Computed properties of SrSbAsO6 (P-31c)

SrSbAsO6 was modelled from SrSbAsO6 (P312) by rearranging the As and Sb atoms into a pattern of space group P-31c.

The geometry is from r2SCAN (VASP, 520 eV cutoff) under symmetry constraints. Single-point runs followed with the hybrid HSE06 (VASP). Values from PBEsol (VASP) follow a separate relaxation.

Computing times, on virtual CPUs of a shared Intel Xeon server
Method | k-points | One run
r2SCAN (VASP) | 5×5×2 | 4.8 min on 1 CPU
PBEsol (VASP) | 5×5×2 | 2.3 min on 1 CPU
TASK (VASP) | 5×5×2 | 3.9 min on 1 CPU
HSE06 (VASP) | 3×3×1 | 3.1 min on 8 CPUs
HSEsol (VASP) | 3×3×1 | 2.8 min on 8 CPUs
One run is the wall time to compute the 18-atom cell from scratch, at fixed geometry with those k-points, plus any analysis of its bands, orbitals and charges, which differs between methods.

Spin-orbit coupling is left out of the properties listed below, though the crystal holds Sb. Optical values are for the mean permittivity over polarisations, from direct transitions, broadened by 0.1 eV or more, and lack excitons, local fields and phonons. They have a k-mesh of their own (8×8×4), which can leave them a few per cent off. For HSE06 they come from the transitions of r2SCAN, all moved by the difference between the direct gaps, which can jump by a few tenths of an eV where that gap changes its k-point or its bands. The onset of absorption is not the band gap. In tests on known crystals, it was typically 23% too low in PBEsol and 8% too low in r2SCAN, but 9% too high with the hybrid HSE06.

Band gap (eV): r2SCAN gives 3.85, HSE06 gives 5.02, PBEsol gives 3.09
Formation energy (eV/atom): r2SCAN gives −2.053, PBEsol gives −1.945
Volume per atom (Å³): r2SCAN gives 13.53, PBEsol gives 13.56
Onset of strong absorption (10 per μm), in eV: r2SCAN gives 4.90, HSE06 gives 5.92, PBEsol gives 4.16

In r2SCAN the gap is indirect; the valence edge is mainly O p.

At 0 K, PBEsol finds no imaginary vibration at the zone centre.

The crystal is trigonal (P-31c). Its primitive cell in extended XYZ format, in Å:
18
Lattice="4.4109 0 -2.5466 -4.4109 0 -2.5466 0 10.8368 0" pbc="T T T"
O 1.585 1.64 -1.122
O -2.735 7.059 -3.512
O 2.647 1.64 -3.512
O -1.674 7.059 -1.122
O 0.046 1.64 -3.236
O -0.135 7.059 -3.236
O 1.585 3.778 -4.125
O -2.735 9.197 -1.735
O 2.647 3.778 -1.735
O -1.674 9.197 -4.125
O 0.046 3.778 -2.011
O -0.135 9.197 -2.011
As 1.426 2.709 -2.623
As -1.515 8.128 -2.623
Sb 1.426 8.128 -2.623
Sb -1.515 2.709 -2.623
Sr -0.044 0 -0.077
Sr -0.044 5.418 -0.077